Computed properties of Ga4PN2Sb (Pm)

This crystal was built from In4As3Sb (Pmm2; itself made from InAs by substitution) by replacing As by N, then replacing 33.3% of the N by P in an ordered pattern, then replacing In by Ga.

Method
The geometry is from r2SCAN (500 eV cutoff) under symmetry constraints. Values from the hybrid HSE06, PBEsol and the machine-learned potential SevenNet-0 follow a separate relaxation.

Computing times, on virtual CPUs of a shared AMD EPYC server
Method | k-points | One run
r2SCAN | 9×4×6 | 85 s on 1 CPU
PBEsol | 9×4×6 | 52 s on 1 CPU
r2SCAN+SOC | 9×4×6 | 1.9 min on 2 CPUs
HISS | 7×3×5 | 1.8 min on 2 CPUs
HSE06 | 7×3×5 | 80 s on 2 CPUs
SevenNet-0 | n/a | under 1 s on 1 CPU
One run is the wall time to compute the 8-atom cell from scratch, at fixed geometry with those k-points, plus any analysis of its bands, orbitals and charges, which differs between methods.

The formation energy's elemental references include orthorhombic P. HSE06 tends to make a metal's bands too wide and its moments too large, so a GGA is often nearer to measurement. The density of states is a broadened average over interpolated bands, and can be 20% or more from the value at the Fermi level itself.

Structure
Monoclinic, Pm (No. 6), with a = 5.021 Å, b = 3.535 Å, c = 7.534 Å, β = 90.5°
P 1a (0.013, 0, 0.228)
N 1a (0.007, 0, 0.788), 1b (0.509, 1/2, 0.975)
Ga 1b (0.722, 1/2, 0.193), 1a (0.144, 0, 0.541), 1b (0.797, 1/2, 0.797), 1a (0.295, 0, 0.972)
Sb 1b (0.513, 1/2, 0.507)

Properties
Formation energy (eV/atom): r2SCAN gives −0.196, HSE06 gives −0.149, PBEsol gives −0.164, SevenNet-0 gives −0.071
Volume per atom (Å³): r2SCAN gives 16.71, HSE06 gives 16.63, PBEsol gives 16.34, SevenNet-0 gives 17.67
Bulk modulus (GPa): HSE06 gives 102, PBEsol gives 98, SevenNet-0 gives 53
Density of states at E_F (states/eV per atom): r2SCAN gives 0.12, PBEsol gives 0.16
Shear modulus (GPa): HSE06 gives 60, PBEsol gives 49, SevenNet-0 gives 12
Debye temperature from elasticity (K): HSE06 gives 418, PBEsol gives 378, SevenNet-0 gives 194

It has no band gap in r2SCAN. It has none in HISS or HSE06 either.

Stability
At 0 K, r2SCAN finds no imaginary vibration at the zone centre, though SevenNet-0 finds a vibration that is very soft or unstable.